Relaxed structures: Ru2Pt

In Ru2Pt, every Pt atom was replaced by Co or Rh. Each began in the structure of Ru2Pt, and the atoms and the lattice relaxed within its symmetry.

Ru2Pt (P-3m1), relaxed in PBEsol (VASP):
{"group": "P-3m1", "cell": {"a": 2.709, "c": 13.137}, "sites": [["Pt", "2d", "1/3", "2/3", 0.0912], ["Ru", "2d", "1/3", "2/3", 0.4195], ["Ru", "2d", "1/3", "2/3", 0.7386]]}

Ru2Co (P-3m1), spin-polarized, relaxed in PBEsol (VASP):
{"group": "P-3m1", "cell": {"a": 2.65, "c": 12.288}, "sites": [["Co", "2d", "1/3", "2/3", 0.0762], ["Ru", "2d", "1/3", "2/3", 0.4126], ["Ru", "2d", "1/3", "2/3", 0.7601]]}

Ru2Rh (P-3m1), relaxed in PBEsol (VASP):
{"group": "P-3m1", "cell": {"a": 2.69, "c": 12.809}, "sites": [["Rh", "2d", "1/3", "2/3", 0.0863], ["Ru", "2d", "1/3", "2/3", 0.4169], ["Ru", "2d", "1/3", "2/3", 0.7473]]}

Ru2Co (P-3m1), held on the lattice of Ru2Pt, spin-polarized, relaxed in PBEsol (VASP):
{"group": "P-3m1", "cell": {"a": 2.709, "c": 13.137}, "sites": [["Co", "2d", "1/3", "2/3", 0.0792], ["Ru", "2d", "1/3", "2/3", 0.4146], ["Ru", "2d", "1/3", "2/3", 0.752]]}
